Relaxed structures: GeSb2Te4

In GeSb2Te4, a fraction x of the Ge atoms was replaced by Sn. Every composition used one cell of 14 atoms with 2 of these sites, and the atoms and the lattice relaxed.

GeSb2Te4 (C2/m), relaxed in r2SCAN (VASP) (doubtful: the k-mesh, or the interpolation on it, may be too coarse):
{"group": "C2/m", "cell": {"a": 7.376, "b": 4.339, "c": 13.326, "beta": 101.47}, "sites": [["Ge", "2a", 0, 0, 0], ["Sb", "4i", 0.1476, 0, 0.4267], ["Te", "4i", 0.0817, 0.5, 0.7084], ["Te", "4i", 0.203, 0.5, 0.1237]]}

GeSb2Te4 (C2/m), relaxed in PBE (VASP) (doubtful: the k-mesh, or the interpolation on it, may be too coarse):
{"group": "C2/m", "cell": {"a": 7.444, "b": 4.357, "c": 13.378, "beta": 101.44}, "sites": [["Ge", "2a", 0, 0, 0], ["Sb", "4i", 0.145, 0, 0.4243], ["Te", "4i", 0.077, 0.5, 0.7098], ["Te", "4i", 0.2058, 0.5, 0.1247]]}

SnSb2Te4 (C2/m), relaxed in r2SCAN (VASP) (doubtful: the cells may differ in a second way, such as a distortion that only some of them made, so their differences needn't come from the stated change):
{"group": "C2/m", "cell": {"a": 7.713, "b": 4.302, "c": 13.741, "beta": 101.18}, "sites": [["Sb", "4i", 0.1272, 0, 0.4313], ["Sn", "2a", 0, 0, 0], ["Te", "4i", 0.0368, 0.5, 0.6997], ["Te", "4i", 0.2295, 0.5, 0.1303]]}

SnSb2Te4 (C2/m), relaxed in PBE (VASP) (doubtful: the cells may differ in a second way, such as a distortion that only some of them made, so their differences needn't come from the stated change):
{"group": "C2/m", "cell": {"a": 7.817, "b": 4.368, "c": 13.447, "beta": 100.66}, "sites": [["Sb", "4i", 0.129, 0, 0.4277], ["Sn", "2a", 0, 0, 0], ["Te", "4i", 0.0514, 0.5, 0.7013], ["Te", "4i", 0.2233, 0.5, 0.1349]]}
